In3O4I (P4/mmm)

This crystal was built from Y3O4Cl (P4/mmm; itself made from GdBi2O4I by substitution) by replacing Y by In, then replacing Cl by I.

The geometry is from PBEsol (VASP, 520 eV cutoff) under symmetry constraints. Single-point runs followed with r2SCAN (VASP). Values from the machine-learned potential MACE-MPA-0 follow a separate relaxation.

Computing times, on virtual CPUs of a shared server
Method | k-points | One run
PBEsol (VASP) | 10×10×5 | 3.3 min on 1 CPU
r2SCAN (VASP) | 10×10×5 | 4.4 min on 4 CPUs
MACE-MPA-0 | n/a | under 1 s on 1 CPU
One run is the wall time to compute the 8-atom cell from scratch, at fixed geometry with those k-points, plus any analysis of its bands, orbitals and charges, which differs between methods.

A machine-learned potential finds that this structure, once disturbed, distorts and gains at least 134 meV per atom. The density of states is a broadened average over interpolated bands, and can be 20% or more from the value at the Fermi level itself. The orbitals' densities at the program's own Fermi level add up to more than the PBEsol density of states. Two such values in three are over 10% too low, and some by half. Spin-orbit coupling is left out of the properties listed below, though the crystal holds I. The formation energy's elemental references include the I2 molecule.

Property | Method and value
Band gap (eV) | PBEsol gives 0.00, r2SCAN gives 0.49
Formation energy (eV/atom) | PBEsol gives −1.218, MACE-MPA-0 gives −1.274
Volume per atom (Å³) | PBEsol gives 16.53, MACE-MPA-0 gives 16.80
Density of states at E_F (states/eV per atom) | PBEsol gives 0.03

It has no band gap in PBEsol, and the states at the Fermi level are mainly O p and I p.

At 0 K, MACE-MPA-0 finds it unstable, with imaginary vibration at the zone centre (down to 85i cm⁻¹).

The crystal is tetragonal (P4/mmm). Its primitive cell in JSON:
{"lattice_angstrom": [[3.8718, 0.0, 0.0], [0.0, 3.8718, 0.0], [0.0, 0.0, 8.8209]], "species": ["O", "O", "O", "O", "I", "In", "In", "In"], "fractional": [[0.5, 0.0, 0.1489], [0.0, 0.5, 0.1489], [0.0, 0.5, 0.8511], [0.5, 0.0, 0.8511], [0.0, 0.0, 0.5], [0.0, 0.0, 0.0], [0.5, 0.5, 0.76], [0.5, 0.5, 0.24]]}